Relaxed structures from a DFT study of interstitial W in YOF (R-3m)

They can include metastable forms and reference structures, such as a clean host or a free molecule. Learned potentials proposed many of the starting structures, and made any amorphous part.

A periodic cell (F44O44WY44, charge +4, atomic moments summing to 1.9 μB), relaxed in r2SCAN:
133
Lattice="-1.8981 -1.0959 12.5995 -11.3886 2.1917 -6.2998 3.7962 -10.9587 -6.2998" pbc="T T T"
O -7.599 -8.761 -10.324
O -5.71 -7.655 -8.622
O -7.613 -4.377 -8.609
Y -7.587 -8.751 -8.051
Y -3.835 -8.711 -8.075
Y -5.714 -5.482 -8.074
F -1.921 -9.829 -6.988
F -3.806 -6.594 -7.009
F -7.548 -6.544 -6.95
F -9.473 -3.239 -6.961
F -7.594 -8.764 -5.62
F -3.784 -8.759 -5.618
F 0.004 -8.784 -5.628
F -5.587 -5.465 -5.557
F -2.006 -5.483 -5.573
F -9.478 -5.448 -5.601
F -7.539 -2.091 -5.571
F -9.496 1.1 -5.629
Y -5.82 -3.346 -4.773
Y -3.793 -6.694 -4.602
Y -7.585 -6.571 -4.571
Y 0.011 -6.604 -4.557
Y -9.528 -3.274 -4.558
Y -7.706 0.07 -4.617
Y -1.871 -9.863 -4.54
Y 1.906 -9.829 -4.533
O -5.698 -7.69 -4.028
O -1.887 -7.684 -4.002
O 1.886 -7.659 -4.002
O -7.577 -4.35 -3.999
O -9.518 -1.084 -4.017
O -3.798 -3.988 -3.91
O -5.353 -1.295 -3.902
W -3.794 -2.199 -2.869
O -7.624 0.02 -2.367
O -5.691 -9.873 -2.322
O -1.88 -9.863 -2.302
O 1.919 -9.834 -2.28
O -3.795 -6.621 -2.342
O 0.009 -6.567 -2.271
O -7.581 -6.542 -2.3
O -9.495 -3.278 -2.284
O -11.399 0.01 -2.295
O -5.521 -3.193 -2.197
O -2.069 -3.199 -2.193
O -3.794 -0.193 -2.211
Y -5.727 -7.724 -1.751
Y -1.855 -7.725 -1.723
Y 1.914 -7.657 -1.715
Y -9.473 -7.607 -1.748
Y -7.61 -4.371 -1.726
Y 0.012 -4.395 -1.725
Y -9.553 -1.092 -1.737
Y -3.798 -4.662 -1.497
Y -1.666 -0.954 -1.512
Y -5.929 -0.95 -1.517
F -7.616 -8.778 -0.733
F -3.794 -8.803 -0.685
F 0.008 -8.808 -0.651
F -9.48 -5.459 -0.712
F -5.714 -5.505 -0.684
F -1.889 -5.525 -0.674
F -7.623 -2.176 -0.692
F -3.796 -2.184 -0.734
F 0.034 -2.182 -0.686
F -9.471 1.103 -0.708
F 0.047 -11.052 0.741
F -9.5 -7.652 0.661
F -5.709 -7.669 0.656
F -1.896 -7.69 0.702
F -7.598 -4.367 0.661
F -3.792 -4.392 0.721
F -0.028 -4.378 0.673
F -9.492 -1.101 0.669
F -5.692 -1.089 0.712
F -1.9 -1.089 0.712
Y -7.621 -8.741 1.702
Y -3.821 -8.744 1.716
Y 0.014 -8.736 1.741
Y -9.508 -5.473 1.723
Y -11.375 -2.191 1.722
Y -9.471 1.076 1.698
Y -5.727 -5.486 1.751
Y -1.886 -5.492 1.77
Y -7.611 -2.206 1.754
Y -3.798 -2.193 1.788
Y -0.016 -2.189 1.757
O -1.898 -9.887 2.298
O -5.723 -9.841 2.261
O 1.918 -9.837 2.279
O -7.613 -6.564 2.277
O -3.811 -6.581 2.28
O 0.007 -6.572 2.302
O -9.509 -3.28 2.285
O -5.699 -3.287 2.262
O -1.905 -3.288 2.296
O -11.376 0.004 2.261
O -7.581 -0.003 2.273
O -3.775 -0.002 2.299
O -3.794 -8.782 3.982
O -0.02 -8.762 4.013
O -5.709 -5.482 4.005
O -1.897 -5.494 4.005
O -11.418 -2.194 3.985
O -7.603 -2.197 4.008
O -3.805 -2.196 4.019
Y -3.809 -6.593 4.528
Y -9.516 -3.283 4.532
Y -5.708 -3.295 4.518
Y -1.897 -3.283 4.541
Y -11.343 -0.008 4.527
Y -7.594 0 4.521
Y -3.764 0.006 4.545
Y -1.906 -9.837 4.57
Y -0.013 -6.569 4.583
F 0.018 -10.927 5.608
F -1.947 -7.679 5.627
F -7.667 -4.419 5.575
F -3.748 -4.428 5.571
F -0.045 -4.359 5.628
F -9.515 -1.082 5.582
F -1.884 -1.082 5.596
F -5.693 -1.019 5.574
F -5.704 -3.281 6.797
F -0.026 -6.569 6.985
F -1.966 -3.202 7.023
F -7.645 -0.098 7.027
Y -3.678 -4.462 7.824
Y -5.697 -0.956 7.834
Y -1.799 -1.032 7.982
O -1.929 -5.475 8.599
O -4.139 -2.4 8.691
O -1.878 -1.074 10.229

A periodic cell (F44O44WY44, charge +2), relaxed in r2SCAN:
133
Lattice="-1.8981 -1.0959 12.5995 -11.3886 2.1917 -6.2998 3.7962 -10.9587 -6.2998" pbc="T T T"
O -7.596 -8.772 -10.316
O -5.702 -7.667 -8.601
O -7.589 -4.378 -8.584
Y -5.701 -5.488 -8.053
Y -7.594 -8.764 -8.032
Y -3.818 -8.733 -8.039
F -1.892 -9.85 -6.989
F -7.587 -6.575 -6.975
F -3.802 -6.566 -6.982
F -9.501 -3.273 -6.986
F -7.615 -8.779 -5.604
F 0.006 -8.776 -5.618
F -3.788 -8.75 -5.613
F -9.5 -5.472 -5.611
F -5.688 -5.485 -5.609
F -1.904 -5.493 -5.611
F -7.6 -2.18 -5.611
F -9.48 1.082 -5.614
Y -5.836 -3.368 -4.683
Y -5.691 -9.864 -4.584
Y -1.892 -9.854 -4.552
Y -7.609 -6.605 -4.569
Y -3.795 -6.585 -4.56
Y 0.022 -6.609 -4.561
Y -9.525 -3.282 -4.561
Y -7.597 0.007 -4.562
Y 1.905 -9.854 -4.548
O -5.694 -7.673 -4.018
O -1.894 -7.672 -4.005
O 1.906 -7.675 -4
O -7.636 -4.405 -3.995
O -3.797 -4.267 -3.958
O -5.592 -1.154 -3.96
O -9.488 -1.095 -4.008
W -3.796 -2.192 -3.151
O -5.687 -9.873 -2.307
O -1.89 -9.877 -2.286
O 1.905 -9.86 -2.285
O -7.584 -6.57 -2.293
O -3.794 -6.628 -2.305
O 0.002 -6.577 -2.282
O -9.49 -3.282 -2.283
O -5.591 -3.226 -2.342
O -2 -3.229 -2.342
O -3.795 -0.116 -2.343
O -11.393 0.003 -2.291
O -7.634 0.03 -2.306
Y -5.707 -7.704 -1.74
Y -1.877 -7.703 -1.727
Y 1.905 -7.668 -1.722
Y -9.474 -7.64 -1.732
Y -7.596 -4.38 -1.741
Y 0.005 -4.39 -1.739
Y -9.523 -1.093 -1.732
Y -3.796 -4.546 -1.619
Y -5.833 -1.01 -1.62
Y -1.757 -1.015 -1.618
F -3.794 -2.191 -0.859
F -7.583 -8.773 -0.689
F -3.795 -8.783 -0.683
F 0 -8.779 -0.678
F -9.467 -5.467 -0.696
F -5.703 -5.476 -0.694
F -1.89 -5.475 -0.689
F -7.591 -2.197 -0.692
F 0.007 -2.202 -0.69
F -9.497 1.107 -0.681
F 0.009 -10.96 0.692
F -9.496 -7.671 0.674
F -5.695 -7.658 0.677
F -1.899 -7.654 0.682
F -7.583 -4.376 0.678
F -3.799 -4.356 0.693
F -0.011 -4.381 0.682
F -9.48 -1.101 0.679
F -5.667 -1.108 0.692
F -1.918 -1.11 0.691
Y -7.599 -8.77 1.721
Y -3.817 -8.734 1.727
Y 0.013 -8.734 1.74
Y -9.489 -5.482 1.731
Y -5.714 -5.481 1.744
Y -11.356 -2.194 1.731
Y -7.598 -2.197 1.744
Y 0.009 -2.195 1.746
Y -1.895 -5.477 1.756
Y -3.792 -2.189 1.764
O -5.696 -9.86 2.281
O 1.89 -9.867 2.292
O -1.9 -9.81 2.304
O -7.6 -6.578 2.284
O -3.804 -6.561 2.285
O -0.008 -6.565 2.307
O -9.486 -3.29 2.29
O -5.695 -3.286 2.299
O -1.896 -3.287 2.294
O -11.388 -0.005 2.282
O -7.582 -0.001 2.276
O -3.789 0.002 2.294
O -3.801 -8.766 4.004
O 0 -8.765 4.017
O -5.701 -5.481 4.005
O -1.908 -5.478 4.023
O -11.391 -2.192 4.007
O -7.594 -2.192 4.004
O -3.795 -2.193 4
Y -5.698 -3.29 4.535
Y -7.595 -0.001 4.543
Y -1.899 -9.853 4.559
Y -3.803 -6.585 4.551
Y -0.003 -6.573 4.583
Y -9.5 -3.284 4.552
Y -1.893 -3.282 4.554
Y -11.354 -0.005 4.56
Y -3.776 0.002 4.555
F -0.006 -10.952 5.607
F -1.907 -7.689 5.612
F -7.573 -4.368 5.607
F -3.823 -4.372 5.607
F -0.009 -4.378 5.62
F -9.479 -1.098 5.616
F -5.691 -1.124 5.605
F -1.907 -1.103 5.62
F 0.006 -6.585 6.98
F -1.899 -3.281 6.99
F -7.601 -0.003 6.988
F -5.696 -3.289 7.156
Y -3.658 -4.469 7.918
Y -5.694 -0.932 7.917
Y -1.894 -1.099 8.04
O -1.856 -5.508 8.605
O -3.899 -2.253 8.64
O -1.854 -1.074 10.293

A periodic cell (F44O44WY44), relaxed in r2SCAN:
133
Lattice="-1.8981 -1.0959 12.5995 -11.3886 2.1917 -6.2998 3.7962 -10.9587 -6.2998" pbc="T T T"
O -7.571 -8.759 -10.279
O -5.685 -7.674 -8.586
O -7.613 -4.389 -8.617
Y -5.702 -5.489 -8.06
Y -7.587 -8.762 -8.017
Y -3.797 -8.757 -8.024
F -1.885 -9.841 -6.965
F -7.583 -6.568 -6.983
F -3.789 -6.568 -6.998
F -9.5 -3.276 -6.994
F -7.608 -8.763 -5.595
F -0.007 -8.772 -5.598
F -3.796 -8.739 -5.603
F -9.492 -5.484 -5.625
F -5.676 -5.492 -5.636
F -1.911 -5.5 -5.632
F -7.601 -2.169 -5.635
F -9.481 1.086 -5.602
Y -5.733 -3.309 -4.738
Y -5.71 -9.844 -4.566
Y -7.602 -6.584 -4.567
Y 0 -6.583 -4.573
Y -9.497 -3.287 -4.567
Y 1.906 -9.851 -4.536
Y -1.909 -9.832 -4.544
Y -3.799 -6.531 -4.536
Y -7.556 -0.019 -4.528
O -5.693 -7.652 -4.006
O 1.889 -7.666 -4.01
O -1.908 -7.641 -4.002
O -7.606 -4.391 -4.024
O -3.797 -4.293 -3.977
O -9.467 -1.1 -3.997
O -5.618 -1.14 -3.978
W -3.796 -2.19 -3.15
O -5.715 -9.846 -2.291
O -1.906 -9.833 -2.299
O 1.907 -9.848 -2.277
O -7.588 -6.565 -2.295
O -3.802 -6.587 -2.276
O -0.005 -6.561 -2.293
O -9.476 -3.289 -2.29
O -5.617 -3.241 -2.316
O -1.976 -3.241 -2.319
O -3.795 -0.09 -2.32
O -11.37 0 -2.277
O -7.602 0.01 -2.272
Y -7.558 -4.363 -1.768
Y -0.039 -4.363 -1.768
Y 0.006 -10.936 -1.731
Y -9.482 -7.661 -1.729
Y -5.702 -7.672 -1.733
Y -1.897 -7.664 -1.731
Y 1.892 -7.654 -1.735
Y -9.488 -1.098 -1.728
Y -3.795 -4.43 -1.563
Y -5.73 -1.068 -1.56
Y -1.859 -1.072 -1.558
F -7.592 -8.761 -0.671
F -3.8 -8.774 -0.681
F -0.007 -8.765 -0.684
F -9.475 -5.482 -0.7
F -5.718 -5.474 -0.669
F -1.87 -5.47 -0.67
F -7.599 -2.211 -0.668
F 0.009 -2.212 -0.66
F -9.493 1.109 -0.666
F -3.787 -2.164 -0.336
F 0.023 -10.963 0.672
F -9.501 -7.678 0.688
F -5.689 -7.67 0.687
F -1.895 -7.662 0.684
F -7.607 -4.388 0.687
F 0.004 -4.382 0.704
F -9.494 -1.088 0.684
F -3.777 -4.452 0.764
F -1.826 -1.061 0.78
F -5.758 -1.037 0.769
Y -7.587 -8.782 1.739
Y -3.798 -8.772 1.734
Y 0.007 -8.764 1.736
Y -9.496 -5.482 1.72
Y -5.701 -5.5 1.733
Y -11.392 -2.188 1.731
Y -7.616 -2.18 1.732
Y -1.878 -5.491 1.758
Y -3.778 -2.181 1.829
Y 0.027 -2.193 1.764
O -5.7 -3.288 2.234
O -5.69 -9.874 2.295
O -1.893 -9.851 2.279
O 1.894 -9.871 2.298
O -7.602 -6.588 2.28
O -3.789 -6.602 2.301
O 0.02 -6.59 2.295
O -9.51 -3.286 2.28
O -1.879 -3.291 2.323
O -11.403 0.002 2.293
O -7.623 0.027 2.3
O -3.795 0.016 2.319
O -3.787 -8.795 4.005
O -0.002 -8.785 4.009
O -5.696 -5.494 3.983
O -1.868 -5.504 4.003
O -11.413 -2.186 4.001
O -7.612 -2.186 3.979
O -3.791 -2.189 4.069
Y -1.896 -9.906 4.538
Y -3.785 -6.604 4.547
Y -9.518 -3.285 4.539
Y -5.713 -3.296 4.473
Y -7.613 0.014 4.545
Y 0.015 -6.592 4.57
Y -1.876 -3.297 4.571
Y -11.382 0 4.571
F -7.662 -4.415 5.524
F -3.735 -4.439 5.535
F -5.715 -1.022 5.537
F -0.018 -10.944 5.638
F -1.899 -7.699 5.605
F 0.003 -4.389 5.619
F -9.495 -1.096 5.599
F -1.883 -1.088 5.615
F -5.704 -3.305 6.638
F 0 -6.586 6.969
F -1.893 -3.266 6.97
F -7.622 -0.008 6.973
Y -3.761 -4.409 7.862
Y -5.696 -1.051 7.866
Y -1.932 -1.114 8.072
O -1.889 -5.487 8.575
O -3.873 -2.236 8.619
O -1.884 -1.087 10.327

A periodic cell (F44O44WY44, charge +6), relaxed in r2SCAN:
133
Lattice="-1.8981 -1.0959 12.5995 -11.3886 2.1917 -6.2998 3.7962 -10.9587 -6.2998" pbc="T T T"
F -7.519 -7.105 -10.95
O -5.754 -7.742 -8.653
O -7.587 -4.435 -8.608
Y -3.785 -8.818 -7.982
Y -5.78 -5.51 -8.006
Y -7.626 -8.749 -7.937
F -1.95 -9.921 -7.026
F -7.606 -6.599 -6.96
F -3.896 -6.634 -7.022
F -9.348 -3.34 -7.019
F -0.03 -8.627 -5.721
F -1.894 -5.536 -5.671
F -7.667 -8.812 -5.641
F -3.795 -8.767 -5.612
F -9.541 -5.477 -5.589
F -5.713 -5.477 -5.637
F -7.801 -2.059 -5.415
Y -5.721 -9.84 -4.571
Y -7.575 -6.551 -4.59
Y -3.838 -6.606 -4.569
Y -9.541 -3.359 -4.596
Y -7.525 0.084 -4.608
Y -2.004 -9.86 -4.537
Y -0.05 -6.55 -4.452
Y -5.751 -3.292 -4.549
Y 1.593 -9.697 -4.392
O -10.131 -0.895 -4.056
O -5.725 -7.68 -4.033
O -1.923 -7.688 -3.986
O -7.625 -4.401 -4.028
O -3.846 -4.423 -4.03
O -5.719 -1.056 -4.01
O 1.825 -7.615 -3.927
O -7.721 -0.043 -2.389
O -3.84 -6.608 -2.321
O -7.56 -6.536 -2.314
O -1.938 -3.381 -2.35
O -5.731 -3.277 -2.317
O -9.436 -3.21 -2.336
O -3.786 -0.002 -2.311
O -1.934 -9.88 -2.231
O 1.914 -9.862 -2.233
O -5.74 -9.816 -2.247
O -0.039 -6.578 -2.228
Y -9.488 -7.482 -1.877
Y -2.061 -1.286 -1.913
O -11.439 -0.023 -1.874
Y -3.857 -4.434 -1.769
Y -5.75 -1.103 -1.762
Y 0.015 -10.89 -1.676
Y -1.943 -7.697 -1.735
Y -5.676 -7.624 -1.749
Y 1.879 -7.63 -1.664
Y -7.553 -4.356 -1.729
Y -0.025 -4.407 -1.721
Y -9.465 -1.111 -1.563
F -3.861 -2.248 -0.785
F 0.073 -2.148 -0.763
F -0.008 -8.796 -0.686
F -2.026 -5.49 -0.747
F -5.681 -5.449 -0.665
F -7.596 -2.153 -0.663
F -3.812 -8.759 -0.631
F -9.439 -5.507 -0.635
F -9.453 1.122 -0.649
F -7.928 -8.512 -0.434
Y -0.049 -0.17 0.208
F -2.238 -0.582 0.297
F 0.091 -4.846 0.478
F -0.073 -10.925 0.736
F -5.539 -7.56 0.727
F -1.882 -7.637 0.672
F -7.493 -4.297 0.734
F -9.489 -1.098 0.739
F -5.705 -1.101 0.681
F -3.793 -4.335 0.752
O -1.557 -3 1.094
Y -1.825 -5.48 1.506
Y -3.77 -2.097 1.554
Y -0.044 -8.772 1.727
Y -3.671 -8.671 1.781
Y -7.198 -8.554 1.83
Y -9.489 -5.5 1.776
Y -5.623 -5.328 1.773
Y -11.391 -2.283 1.762
Y -7.578 -2.175 1.773
O -1.922 -9.867 2.301
O 1.874 -9.856 2.278
O -7.494 -6.472 2.285
O -9.499 -3.352 2.279
O -0.428 -0.737 2.331
O -11.416 -0.01 2.292
O -7.646 0.013 2.314
O -5.484 -9.813 2.359
O -0.05 -6.654 2.354
O -3.662 -6.442 2.442
O -3.928 0.031 2.373
O -5.557 -3.156 2.473
W -0.505 -2.633 2.519
O -0.941 -4.36 3.256
O -2.565 -2.235 3.377
O -11.387 -2.249 3.984
O -7.664 -2.179 4.039
O -3.708 -8.708 4.149
O -0.091 -8.716 4.08
O -5.81 -5.476 4.064
Y -11.269 -0.13 4.434
Y -1.919 -9.93 4.537
Y 0.13 -6.51 4.547
Y -4.038 -6.606 4.631
Y -9.527 -3.33 4.56
Y -7.624 0.042 4.57
Y -5.929 -3.363 4.663
F -1.981 -5.951 5.048
Y -1.882 -3.421 5.029
F -5.385 -1.314 5.438
F -3.903 -4.224 5.531
F -9.54 -1.107 5.619
F -7.742 -4.362 5.672
F 0.068 -4.475 5.756
F -2.115 -1.2 5.78
F 0.501 -10.481 6.021
F -0.121 -6.759 6.906
F -7.515 -0.075 6.9
F -5.786 -3.317 7.007
F -11.281 0.281 6.972
F -1.908 -3.359 7.205
Y -3.855 -4.472 8.032
Y -5.71 -1.104 7.996
Y -1.94 -1.085 8.081
O -3.828 -2.241 8.531
O -1.922 -5.517 8.605
O -1.982 -1.072 10.521

A periodic cell (F44O44WY44, charge +1, atomic moments summing to 1 μB), relaxed in r2SCAN:
133
Lattice="-1.8981 -1.0959 12.5995 -11.3886 2.1917 -6.2998 3.7962 -10.9587 -6.2998" pbc="T T T"
O -7.579 -8.762 -10.295
O -5.691 -7.671 -8.592
O -7.606 -4.388 -8.604
Y -5.701 -5.489 -8.057
Y -7.588 -8.765 -8.025
Y -3.806 -8.748 -8.032
F -1.892 -9.845 -6.973
F -7.587 -6.573 -6.98
F -3.794 -6.57 -6.988
F -9.504 -3.276 -6.991
F -7.608 -8.772 -5.602
F -0.003 -8.771 -5.611
F -3.796 -8.742 -5.607
F -9.489 -5.478 -5.614
F -5.685 -5.493 -5.625
F -1.904 -5.497 -5.626
F -7.604 -2.177 -5.626
F -9.476 1.084 -5.608
Y -5.783 -3.339 -4.72
Y -5.703 -9.852 -4.573
Y -7.605 -6.595 -4.566
Y -3.797 -6.55 -4.552
Y 0.01 -6.593 -4.567
Y -9.506 -3.286 -4.564
Y 1.905 -9.852 -4.542
Y -1.903 -9.839 -4.547
Y -7.57 -0.009 -4.55
O -5.691 -7.659 -4.011
O -1.904 -7.651 -4.005
O 1.895 -7.67 -4.007
O -7.607 -4.393 -4.006
O -3.797 -4.26 -3.988
O -5.587 -1.158 -3.991
O -9.473 -1.098 -4.002
W -3.796 -2.191 -3.148
O -5.705 -9.859 -2.298
O 1.908 -9.855 -2.283
O -1.897 -9.849 -2.296
O -7.587 -6.564 -2.293
O -3.799 -6.594 -2.293
O -0.004 -6.564 -2.29
O -9.479 -3.287 -2.288
O -5.587 -3.224 -2.308
O -2.004 -3.225 -2.309
O -3.795 -0.122 -2.312
O -11.379 0 -2.284
O -7.606 0.012 -2.293
Y -9.478 -7.651 -1.733
Y -5.705 -7.687 -1.737
Y -1.888 -7.681 -1.731
Y 1.896 -7.66 -1.731
Y -7.573 -4.369 -1.749
Y -0.022 -4.373 -1.75
Y -9.502 -1.096 -1.73
Y -3.796 -4.488 -1.584
Y -5.781 -1.04 -1.582
Y -1.81 -1.044 -1.58
F -7.594 -8.768 -0.685
F -3.799 -8.77 -0.686
F 0 -8.766 -0.682
F -9.474 -5.474 -0.696
F -5.712 -5.48 -0.679
F -1.88 -5.478 -0.675
F -7.599 -2.203 -0.677
F 0.011 -2.205 -0.673
F -9.488 1.103 -0.677
F -3.791 -2.179 -0.485
F 0.018 -10.957 0.679
F -9.496 -7.674 0.681
F -5.695 -7.67 0.682
F -1.895 -7.667 0.686
F -7.595 -4.383 0.682
F -3.79 -4.428 0.74
F 0 -4.382 0.692
F -9.492 -1.092 0.685
F -5.734 -1.063 0.743
F -1.851 -1.073 0.746
Y -7.59 -8.777 1.731
Y -3.806 -8.756 1.731
Y 0.01 -8.75 1.737
Y -9.495 -5.481 1.725
Y -5.707 -5.49 1.744
Y -11.377 -2.191 1.73
Y -7.606 -2.191 1.745
Y -1.886 -5.489 1.757
Y -3.79 -2.188 1.777
Y 0.021 -2.192 1.756
O -5.691 -9.873 2.29
O 1.893 -9.874 2.294
O -1.895 -9.843 2.294
O -7.603 -6.582 2.283
O -3.797 -6.588 2.295
O 0.011 -6.578 2.298
O -9.5 -3.287 2.285
O -5.7 -3.289 2.269
O -1.886 -3.291 2.301
O -11.399 0 2.289
O -7.608 0.015 2.291
O -3.794 0.01 2.301
O -3.791 -8.787 4.005
O -0.002 -8.779 4.011
O -5.696 -5.489 3.999
O -1.882 -5.494 4.009
O -11.406 -2.189 4.002
O -7.604 -2.188 3.999
O -3.791 -2.19 4.031
Y -3.791 -6.598 4.547
Y -9.512 -3.287 4.544
Y -5.7 -3.291 4.523
Y -7.605 0.011 4.543
Y -1.897 -9.886 4.552
Y 0.009 -6.586 4.573
Y -1.885 -3.288 4.555
Y -11.373 -0.001 4.565
Y -3.783 0.011 4.556
F -0.009 -10.945 5.624
F -1.899 -7.696 5.606
F -7.638 -4.405 5.554
F -3.757 -4.416 5.557
F 0.002 -4.387 5.615
F -9.491 -1.097 5.608
F -1.894 -1.096 5.617
F -5.7 -1.05 5.559
F -5.699 -3.298 6.785
F -0.003 -6.582 6.978
F -1.891 -3.275 6.976
F -7.611 0 6.975
Y -3.708 -4.439 7.882
Y -5.695 -0.99 7.883
Y -1.917 -1.11 8.049
O -1.884 -5.49 8.593
O -3.903 -2.254 8.608
O -1.884 -1.086 10.306

A periodic cell (F44O44WY44, charge +3, atomic moments summing to 1 μB), relaxed in r2SCAN:
133
Lattice="-1.8981 -1.0959 12.5995 -11.3886 2.1917 -6.2998 3.7962 -10.9587 -6.2998" pbc="T T T"
O -7.597 -8.774 -10.32
O -5.701 -7.669 -8.608
O -7.587 -4.377 -8.582
Y -5.702 -5.494 -8.064
Y -7.591 -8.764 -8.033
Y -3.82 -8.728 -8.044
F -1.879 -9.854 -7.003
F -7.581 -6.574 -6.969
F -3.804 -6.567 -6.982
F -9.498 -3.27 -6.981
F -7.614 -8.782 -5.602
F -3.779 -8.752 -5.617
F 0.009 -8.775 -5.619
F -9.5 -5.471 -5.603
F -5.681 -5.486 -5.602
F -1.917 -5.489 -5.598
F -7.597 -2.174 -5.605
F -9.482 1.077 -5.62
Y -5.89 -3.399 -4.728
Y -5.683 -9.871 -4.591
Y -1.886 -9.856 -4.55
Y -7.612 -6.619 -4.572
Y -3.792 -6.609 -4.569
Y 0.024 -6.615 -4.557
Y -9.542 -3.279 -4.558
Y -7.616 0.019 -4.572
Y 1.906 -9.849 -4.538
O -5.69 -7.677 -4.02
O -1.893 -7.675 -4.002
O 1.906 -7.674 -3.994
O -7.638 -4.405 -3.994
O -3.813 -4.218 -3.955
O -5.556 -1.191 -3.959
O -9.488 -1.093 -4.006
W -3.796 -2.192 -3.151
O -5.56 -3.208 -2.364
O -5.68 -9.874 -2.312
O -1.885 -9.88 -2.284
O 1.909 -9.859 -2.281
O -7.584 -6.567 -2.296
O -3.789 -6.619 -2.313
O 0.005 -6.578 -2.277
O -9.493 -3.283 -2.282
O -2.036 -3.193 -2.343
O -3.779 -0.165 -2.347
O -11.392 0.002 -2.29
O -7.622 0.027 -2.317
Y -5.706 -7.709 -1.743
Y -1.871 -7.711 -1.724
Y 1.91 -7.67 -1.716
Y -9.471 -7.628 -1.73
Y -7.615 -4.387 -1.73
Y 0.024 -4.402 -1.73
Y -9.527 -1.093 -1.73
Y -3.801 -4.568 -1.6
Y -5.849 -1.004 -1.604
Y -1.701 -0.985 -1.574
F -3.797 -2.193 -0.882
F -7.583 -8.776 -0.699
F -3.794 -8.784 -0.685
F 0.001 -8.785 -0.67
F -9.469 -5.465 -0.698
F -5.706 -5.463 -0.705
F -1.89 -5.465 -0.699
F -7.579 -2.204 -0.701
F 0.005 -2.209 -0.697
F -9.489 1.105 -0.686
F 0.013 -10.975 0.702
F -9.502 -7.673 0.667
F -5.695 -7.653 0.668
F -1.9 -7.654 0.683
F -7.585 -4.376 0.674
F -3.802 -4.352 0.687
F -0.013 -4.382 0.683
F -9.475 -1.105 0.674
F -5.661 -1.111 0.685
F -1.919 -1.112 0.686
Y -7.604 -8.769 1.713
Y -3.823 -8.727 1.722
Y 0.013 -8.729 1.741
Y -9.492 -5.483 1.731
Y -5.72 -5.482 1.744
Y -11.352 -2.195 1.728
Y -7.598 -2.199 1.745
Y -1.899 -5.476 1.759
Y -3.792 -2.19 1.774
Y 0.009 -2.196 1.754
O -5.699 -9.86 2.274
O 1.89 -9.871 2.294
O -1.904 -9.819 2.31
O -7.603 -6.579 2.279
O -3.808 -6.558 2.282
O -0.013 -6.564 2.311
O -9.487 -3.29 2.288
O -5.694 -3.287 2.296
O -1.897 -3.285 2.295
O -11.385 -0.005 2.28
O -7.576 -0.003 2.273
O -3.785 0.001 2.295
O -3.801 -8.764 4
O -0.003 -8.762 4.018
O -5.705 -5.481 4.003
O -1.914 -5.477 4.025
O -11.391 -2.194 4.005
O -7.593 -2.195 4.003
O -3.795 -2.194 4.002
Y -3.808 -6.582 4.549
Y -9.499 -3.283 4.543
Y -5.698 -3.291 4.525
Y -7.591 -0.004 4.539
Y -1.901 -9.83 4.567
Y -0.011 -6.568 4.589
Y -1.892 -3.281 4.553
Y -11.336 -0.009 4.556
Y -3.77 0.002 4.554
F -0.013 -10.953 5.6
F -1.915 -7.687 5.615
F -7.571 -4.368 5.61
F -3.828 -4.37 5.613
F -0.015 -4.375 5.624
F -9.477 -1.099 5.614
F -5.688 -1.128 5.611
F -1.905 -1.104 5.623
F -0.002 -6.584 6.985
F -1.911 -3.275 6.998
F -7.601 -0.014 6.998
F -5.692 -3.287 7.178
Y -3.641 -4.476 7.901
Y -5.689 -0.911 7.898
Y -1.875 -1.092 8.028
O -1.868 -5.506 8.615
O -3.93 -2.272 8.661
O -1.852 -1.075 10.291
